Relaxed structures: SiO2

In SiO2, one Si atom in 16 was replaced by V, Nb or Re. All runs used one cell of 48 atoms, in which the atoms and the lattice relaxed.

V substituting for Si in SiO2 (I-42d), 1 in 16, spin-polarized, relaxed in HSE06:
{"group": "I-4", "cell": {"a": 10.067, "c": 14.793}, "sites": [["O", "8g", 0.0344, 0.126, 0.8134], ["O", "8g", 0.0347, 0.1258, 0.312], ["O", "8g", 0.0411, 0.624, 0.3127], ["O", "8g", 0.0599, 0.6278, 0.8207], ["O", "8g", 0.1222, 0.7984, 0.9466], ["O", "8g", 0.1248, 0.2875, 0.4362], ["O", "8g", 0.1248, 0.2944, 0.9334], ["O", "8g", 0.1274, 0.7865, 0.4379], ["Si", "2c", 0, 0.5, 0.25], ["Si", "4e", 0, 0, 0.2493], ["Si", "8g", 0.0023, 0.7494, 0.3749], ["Si", "8g", 0.0055, 0.7528, 0.8788], ["Si", "8g", 0.2477, 0.2509, 0.9966], ["V", "2d", 0, 0.5, 0.75]]}

V substituting for Si in SiO2 (I-42d), 1 in 16, spin-polarized, relaxed in PBEsol:
{"group": "I-4", "cell": {"a": 9.999, "c": 14.815}, "sites": [["O", "8g", 0.0408, 0.1261, 0.813], ["O", "8g", 0.0412, 0.1259, 0.3123], ["O", "8g", 0.0475, 0.6239, 0.3126], ["O", "8g", 0.0641, 0.6275, 0.8209], ["O", "8g", 0.1215, 0.8037, 0.9462], ["O", "8g", 0.124, 0.2943, 0.4366], ["O", "8g", 0.1256, 0.2994, 0.9336], ["O", "8g", 0.1281, 0.7927, 0.4375], ["Si", "2c", 0, 0.5, 0.25], ["Si", "4e", 0, 0, 0.2497], ["Si", "8g", 0.0026, 0.7491, 0.375], ["Si", "8g", 0.0046, 0.7528, 0.8787], ["Si", "8g", 0.2483, 0.2501, 0.9969], ["V", "2d", 0, 0.5, 0.75]]}

V substituting for Si in SiO2 (I-42d), 1 in 16, spin-polarized, relaxed in r2SCAN:
{"group": "I-4", "cell": {"a": 9.922, "c": 14.771}, "sites": [["O", "8g", 0.0416, 0.1262, 0.8132], ["O", "8g", 0.042, 0.1261, 0.3121], ["O", "8g", 0.049, 0.6237, 0.3127], ["O", "8g", 0.0664, 0.6279, 0.8212], ["O", "8g", 0.1215, 0.805, 0.9466], ["O", "8g", 0.1241, 0.2954, 0.4363], ["O", "8g", 0.1254, 0.3007, 0.9335], ["O", "8g", 0.1282, 0.7937, 0.4377], ["Si", "2c", 0, 0.5, 0.25], ["Si", "4e", 0, 0, 0.2496], ["Si", "8g", 0.0029, 0.749, 0.3749], ["Si", "8g", 0.005, 0.7528, 0.8789], ["Si", "8g", 0.2482, 0.2502, 0.9966], ["V", "2d", 0, 0.5, 0.75]]}

V substituting for Si in SiO2 (I-42d), 1 in 16, spin-polarized, relaxed in r2SCAN+D3(BJ)-ATM:
{"group": "I-4", "cell": {"a": 9.805, "c": 14.742}, "sites": [["O", "8g", 0.0464, 0.1263, 0.813], ["O", "8g", 0.0468, 0.1262, 0.3123], ["O", "8g", 0.054, 0.6236, 0.3126], ["O", "8g", 0.07, 0.6279, 0.8213], ["O", "8g", 0.1213, 0.8091, 0.9464], ["O", "8g", 0.1236, 0.3005, 0.4364], ["O", "8g", 0.1258, 0.3047, 0.9337], ["O", "8g", 0.1285, 0.7984, 0.4377], ["Si", "2c", 0, 0.5, 0.25], ["Si", "4e", 0, 0, 0.2497], ["Si", "8g", 0.0032, 0.7489, 0.375], ["Si", "8g", 0.0046, 0.7528, 0.8788], ["Si", "8g", 0.2486, 0.2497, 0.9967], ["V", "2d", 0, 0.5, 0.75]]}

Nb substituting for Si in SiO2 (I-42d), 1 in 16, spin-polarized, relaxed in HSE06:
{"group": "I-4", "cell": {"a": 10.112, "c": 14.888}, "sites": [["Nb", "2d", 0, 0.5, 0.75], ["O", "8g", 0.0261, 0.1264, 0.8147], ["O", "8g", 0.0263, 0.1263, 0.3113], ["O", "8g", 0.0397, 0.6232, 0.3129], ["O", "8g", 0.0718, 0.6311, 0.8281], ["O", "8g", 0.1196, 0.8018, 0.9546], ["O", "8g", 0.1244, 0.282, 0.4348], ["O", "8g", 0.1244, 0.2951, 0.9297], ["O", "8g", 0.1296, 0.7805, 0.4384], ["Si", "2c", 0, 0.5, 0.25], ["Si", "4e", 0, 0, 0.2483], ["Si", "8g", 0.0046, 0.749, 0.3748], ["Si", "8g", 0.0106, 0.755, 0.8823], ["Si", "8g", 0.2459, 0.2515, 0.9934]]}

Nb substituting for Si in SiO2 (I-42d), 1 in 16, spin-polarized, relaxed in PBEsol:
{"group": "I-4", "cell": {"a": 10.041, "c": 14.906}, "sites": [["Nb", "2d", 0, 0.5, 0.75], ["O", "8g", 0.0332, 0.1268, 0.8143], ["O", "8g", 0.0337, 0.1266, 0.3115], ["O", "8g", 0.0468, 0.623, 0.3128], ["O", "8g", 0.0755, 0.6308, 0.8282], ["O", "8g", 0.119, 0.8073, 0.954], ["O", "8g", 0.1237, 0.2896, 0.4352], ["O", "8g", 0.1252, 0.3002, 0.9302], ["O", "8g", 0.1303, 0.7873, 0.4381], ["Si", "2c", 0, 0.5, 0.25], ["Si", "4e", 0, 0, 0.2486], ["Si", "8g", 0.005, 0.7486, 0.3748], ["Si", "8g", 0.0094, 0.7549, 0.8822], ["Si", "8g", 0.2466, 0.2506, 0.9939]]}

Nb substituting for Si in SiO2 (I-42d), 1 in 16, spin-polarized, relaxed in r2SCAN:
{"group": "I-4", "cell": {"a": 9.971, "c": 14.864}, "sites": [["Nb", "2d", 0, 0.5, 0.75], ["O", "8g", 0.0334, 0.127, 0.8145], ["O", "8g", 0.034, 0.1268, 0.3113], ["O", "8g", 0.0482, 0.6227, 0.3129], ["O", "8g", 0.0778, 0.6312, 0.8287], ["O", "8g", 0.1193, 0.8083, 0.9543], ["O", "8g", 0.1242, 0.2905, 0.4346], ["O", "8g", 0.1245, 0.3013, 0.9302], ["O", "8g", 0.13, 0.7879, 0.4386], ["Si", "2c", 0, 0.5, 0.25], ["Si", "4e", 0, 0, 0.2485], ["Si", "8g", 0.0052, 0.7485, 0.3748], ["Si", "8g", 0.0102, 0.755, 0.8824], ["Si", "8g", 0.2463, 0.2509, 0.9935]]}

Nb substituting for Si in SiO2 (I-42d), 1 in 16, spin-polarized, relaxed in r2SCAN+D3(BJ)-ATM:
{"group": "I-4", "cell": {"a": 9.854, "c": 14.835}, "sites": [["Nb", "2d", 0, 0.5, 0.75], ["O", "8g", 0.0391, 0.1271, 0.8143], ["O", "8g", 0.0397, 0.127, 0.3116], ["O", "8g", 0.0532, 0.6225, 0.3128], ["O", "8g", 0.0811, 0.6315, 0.8286], ["O", "8g", 0.1195, 0.8127, 0.9535], ["O", "8g", 0.1241, 0.2962, 0.4348], ["O", "8g", 0.1246, 0.3052, 0.9307], ["O", "8g", 0.1299, 0.7929, 0.4387], ["Si", "2c", 0, 0.5, 0.25], ["Si", "4e", 0, 0, 0.2488], ["Si", "8g", 0.0051, 0.7482, 0.3748], ["Si", "8g", 0.0098, 0.7553, 0.8823], ["Si", "8g", 0.2465, 0.2505, 0.9938]]}

Re substituting for Si in SiO2 (I-42d), 1 in 16, spin-polarized, relaxed in HSE06:
{"group": "I-4", "cell": {"a": 10.215, "c": 14.38}, "sites": [["O", "8g", 0.0213, 0.3732, 0.6862], ["O", "8g", 0.0385, 0.8777, 0.6809], ["O", "8g", 0.0398, 0.8807, 0.1877], ["O", "8g", 0.0725, 0.3465, 0.2016], ["O", "8g", 0.0975, 0.7054, 0.0643], ["O", "8g", 0.1051, 0.2307, 0.5496], ["O", "8g", 0.1437, 0.191, 0.0665], ["O", "8g", 0.1502, 0.7163, 0.5658], ["Re", "2c", 0, 0.5, 0.25], ["Si", "2d", 0, 0.5, 0.75], ["Si", "4e", 0, 0, 0.2548], ["Si", "8g", 0.0157, 0.7477, 0.6202], ["Si", "8g", 0.02, 0.238, 0.128], ["Si", "8g", 0.227, 0.7375, 0.0034]]}

Re substituting for Si in SiO2 (I-42d), 1 in 16, spin-polarized, relaxed in PBEsol:
{"group": "I-4", "cell": {"a": 10.169, "c": 14.344}, "sites": [["O", "8g", 0.0278, 0.3727, 0.686], ["O", "8g", 0.0453, 0.8782, 0.6809], ["O", "8g", 0.0464, 0.8813, 0.1873], ["O", "8g", 0.0743, 0.3445, 0.2047], ["O", "8g", 0.0964, 0.7013, 0.0635], ["O", "8g", 0.1045, 0.2246, 0.5487], ["O", "8g", 0.1445, 0.1873, 0.0684], ["O", "8g", 0.1512, 0.7101, 0.566], ["Re", "2c", 0, 0.5, 0.25], ["Si", "2d", 0, 0.5, 0.75], ["Si", "4e", 0, 0, 0.2547], ["Si", "8g", 0.0162, 0.7477, 0.62], ["Si", "8g", 0.0191, 0.2377, 0.1287], ["Si", "8g", 0.227, 0.7376, 0.003]]}

Re substituting for Si in SiO2 (I-42d), 1 in 16, spin-polarized, relaxed in r2SCAN:
{"group": "I-4", "cell": {"a": 10.095, "c": 14.316}, "sites": [["O", "8g", 0.0286, 0.6272, 0.3141], ["O", "8g", 0.0456, 0.1219, 0.3198], ["O", "8g", 0.0457, 0.1194, 0.8117], ["O", "8g", 0.0785, 0.6547, 0.7971], ["O", "8g", 0.0955, 0.2994, 0.9355], ["O", "8g", 0.1041, 0.7749, 0.4521], ["O", "8g", 0.1448, 0.8154, 0.9322], ["O", "8g", 0.152, 0.2911, 0.434], ["Re", "2d", 0, 0.5, 0.75], ["Si", "2c", 0, 0.5, 0.25], ["Si", "4e", 0, 0, 0.2555], ["Si", "8g", 0.0164, 0.2528, 0.3805], ["Si", "8g", 0.0208, 0.7628, 0.8711], ["Si", "8g", 0.2257, 0.2625, 0.9964]]}

Re substituting for Si in SiO2 (I-42d), 1 in 16, spin-polarized, relaxed in r2SCAN+D3(BJ)-ATM:
{"group": "I-4", "cell": {"a": 9.991, "c": 14.274}, "sites": [["O", "8g", 0.0334, 0.6274, 0.3144], ["O", "8g", 0.0493, 0.1197, 0.8114], ["O", "8g", 0.0501, 0.1217, 0.3201], ["O", "8g", 0.0827, 0.6547, 0.7971], ["O", "8g", 0.0942, 0.3028, 0.9352], ["O", "8g", 0.1037, 0.7785, 0.453], ["O", "8g", 0.1453, 0.8199, 0.9318], ["O", "8g", 0.1529, 0.2958, 0.434], ["Re", "2d", 0, 0.5, 0.75], ["Si", "2c", 0, 0.5, 0.25], ["Si", "4e", 0, 0, 0.2558], ["Si", "8g", 0.0167, 0.2531, 0.3809], ["Si", "8g", 0.0215, 0.763, 0.8707], ["Si", "8g", 0.2249, 0.2624, 0.9962]]}
